Relaxed structures: InB2Sb3

Films of InB2Sb3 with (100) faces were cut to different thicknesses. Each has the bulk's composition, and bare surfaces. Indices refer to the conventional cell of the ordered crystal (Imm2). The in-plane lattice was held at the bulk's, and all atoms relaxed.

InB2Sb3 (Imm2), relaxed in PBE (VASP):
{"group": "Imm2", "cell": {"a": 3.954, "b": 12.079, "c": 5.833}, "sites": [["B", "4d", 0, 0.3267, 0.9981], ["In", "2a", 0, 0, 0.9929], ["Sb", "2b", 0, 0.5, 0.8274], ["Sb", "4d", 0, 0.1915, 0.7168]]}

The (100) surface of InB2Sb3 (Imm2), 3.9 Å film, relaxed in PBE (VASP):
12
Lattice="12.0793 0 0 0 5.8324 0 0 0 14.9701" pbc="T T F"
Sb 0 3.754 6.299
Sb 3.631 4.369 6.314
Sb 8.448 4.369 6.314
In 6.04 3.178 7.127
B 1.958 3.101 7.218
B 10.122 3.101 7.218
B 4.082 0.185 7.752
B 7.997 0.185 7.752
In 0 0.262 7.843
Sb 6.04 0.838 8.671
Sb 2.408 1.452 8.656
Sb 9.671 1.452 8.656

The (100) surface of InB2Sb3 (Imm2), 5.9 Å film, relaxed in PBE (VASP):
18
Lattice="12.0793 0 0 0 5.8324 0 0 0 16.9402" pbc="T T F"
Sb 0 3.864 6.012
Sb 3.55 4.617 6.403
Sb 8.529 4.617 6.403
In 6.04 3.192 6.68
B 1.903 3.14 6.996
B 10.176 3.14 6.996
Sb 6.04 0.923 8.47
Sb 2.193 1.449 8.47
Sb 9.886 1.449 8.47
In 0 5.375 8.47
B 3.991 5.638 8.47
B 8.088 5.638 8.47
B 1.903 3.14 9.944
B 10.176 3.14 9.944
In 6.04 3.192 10.26
Sb 3.55 4.617 10.537
Sb 8.529 4.617 10.537
Sb 0 3.864 10.928

The (100) surface of InB2Sb3 (Imm2), 7.9 Å film, relaxed in PBE (VASP):
24
Lattice="12.0793 0 0 0 5.8324 0 0 0 18.9104" pbc="T T F"
Sb 0 3.814 6.079
Sb 3.532 4.645 6.376
Sb 8.547 4.645 6.376
In 6.04 3.288 6.721
B 1.95 3.141 7.025
B 10.129 3.141 7.025
Sb 6.04 0.947 8.322
In 0 5.615 8.343
B 3.975 5.739 8.415
B 8.104 5.739 8.415
Sb 2.254 1.514 8.559
Sb 9.825 1.514 8.559
Sb 3.785 4.43 10.352
Sb 8.294 4.43 10.352
B 2.065 2.823 10.496
B 10.015 2.823 10.496
In 6.04 2.699 10.568
Sb 0 3.863 10.589
B 4.09 0.225 11.885
B 7.99 0.225 11.885
In 0 0.372 12.189
Sb 2.508 1.729 12.535
Sb 9.572 1.729 12.535
Sb 6.04 0.897 12.832
